Orthorhombic In2GaB2Sb5 from first principles

In2GaB2Sb5 was built from In2GaAl2Sb5 (Imm2; itself made from AlSb by substitution) by replacing Al by B.

Method
The geometry is from PBE (VASP, 520 eV cutoff) under symmetry constraints. Values from the machine-learned potential MACE-MPA-0 follow a separate relaxation.

Computing times, on virtual CPUs of a shared server
Method | k-points | One run
PBE (VASP) | 7×7×7 | 2.3 min on 4 CPUs
MACE-MPA-0 | n/a | under 1 s on 1 CPU
One run is the wall time to compute the 10-atom cell from scratch, at fixed geometry with those k-points, plus any analysis of its bands, orbitals and charges, which differs between methods.

Structure
{"space_group": "Imm2 (No. 44)", "abc_angstrom": [4.178, 21.164, 6.092], "angles": [90, 90, 90], "sites": [["B", "4d", 0, 0.4111, 0.9983], ["Ga", "2a", 0, 0, 0.0009], ["In", "4d", 0, 0.1987, 0.9932], ["Sb", "4d", 0, 0.3197, 0.7931], ["Sb", "4d", 0, 0.0938, 0.7024], ["Sb", "2b", 0.5, 0, 0.275]]}

In has 4 Sb at 2.80 to 2.84 Å; Ga has 4 Sb at 2.67 to 2.69 Å; B has 4 Sb at 2.30 to 2.43 Å.

Stability
At 0 K, MACE-MPA-0 finds no imaginary vibration in a supercell of 80 atoms. In PBE it is unstable against its elements.

Properties
Formation energy (eV/atom): PBE gives 0.222, MACE-MPA-0 gives 0.193
Volume per atom (Å³): PBE gives 26.93, MACE-MPA-0 gives 26.90
Bulk modulus (GPa): MACE-MPA-0 gives 54

It has no band gap in PBE.